Monoclinic Ti2TaNbC4 from first principles

The starting structure is that of TaC (Fm-3m), with 1/2 of the Ta replaced by Ti and 1/4 of the Ta replaced by Nb in one ordered arrangement.

Method
Structure relaxed by PBEsol in the program GPAW. Relaxed separately: the machine-learned potential PET-OMat-S.

Computing times, on virtual CPUs of a shared server
Method | k-points | One run
PBEsol (GPAW) | 7×11×7 | 2.5 min on 6 CPUs
r2SCAN+rVV10 (VASP) | 7×11×7 | not given
PET-OMat-S | n/a | under 1 s on 1 CPU
One run is the wall time to compute the 8-atom cell from scratch, at fixed geometry with those k-points, plus any analysis of its bands, orbitals and charges, which differs between methods.

The density of states is a broadened average over interpolated bands, and can be 20% or more from the value at the Fermi level itself. The formation energy's elemental references include diamond-cubic C.

Structure
data_Ti2TaNbC4
_symmetry_space_group_name_H-M 'P2/m'
_symmetry_Int_Tables_number 10
_cell_length_a 5.352
_cell_length_b 3.095
_cell_length_c 5.367
_cell_angle_alpha 90
_cell_angle_beta 109.57
_cell_angle_gamma 90
loop_
_atom_site_label
_atom_site_fract_x
_atom_site_fract_y
_atom_site_fract_z
C1 0.2452 0 0.749
C2 0.2448 0.5 0.2476
Ti1 0 0 0
Ti2 0 0.5 0.5
Nb1 0.5 0 0.5
Ta1 0.5 0.5 0

Properties
Formation energy (eV/atom): PBEsol gives −0.827, PET-OMat-S gives −0.777
Volume per atom (Å³): PBEsol gives 10.47, PET-OMat-S gives 10.78
Bulk modulus (GPa): PET-OMat-S gives 270
Density of states at E_F (states/eV per atom): PBEsol gives 0.31

It has no band gap in PBEsol.

Stability
At 0 K, PET-OMat-S finds no imaginary vibration in a supercell of 64 atoms.